Relaxed structures: V3Al

In V3Al, one Al atom in 8 was replaced by Si, Ga or Pb. All runs used one cell of 32 atoms, in which the atoms and the lattice relaxed.

V3Al (Pm-3n), spin-polarized, relaxed in PBE (GPAW):
{"group": "Pm-3n", "cell": {"a": 4.817}, "sites": [["Al", "2a", 0, 0, 0], ["V", "6d", 0, 0.25, 0.5]]}

Si substituting for Al in V3Al (Pm-3n), 1 in 8, spin-polarized, relaxed in PBE (GPAW):
{"group": "Im-3", "cell": {"a": 9.607}, "sites": [["Al", "6b", 0, 0, 0.5], ["Al", "8c", 0.25, 0.25, 0.25], ["Si", "2a", 0, 0, 0], ["V", "24g", 0, 0.1245, 0.243], ["V", "24g", 0, 0.3772, 0.2504]]}

Ga substituting for Al in V3Al (Pm-3n), 1 in 8, spin-polarized, relaxed in PBE (GPAW):
{"group": "Im-3", "cell": {"a": 9.629}, "sites": [["Al", "6b", 0, 0, 0.5], ["Al", "8c", 0.25, 0.25, 0.25], ["Ga", "2a", 0, 0, 0], ["V", "24g", 0, 0.1251, 0.2506], ["V", "24g", 0, 0.3743, 0.25]]}

Pb substituting for Al in V3Al (Pm-3n), 1 in 8, spin-polarized, relaxed in PBE (GPAW):
{"group": "Im-3", "cell": {"a": 9.692}, "sites": [["Al", "6b", 0, 0, 0.5], ["Al", "8c", 0.25, 0.25, 0.25], ["Pb", "2a", 0, 0, 0], ["V", "24g", 0, 0.1274, 0.2624], ["V", "24g", 0, 0.3745, 0.2488]]}
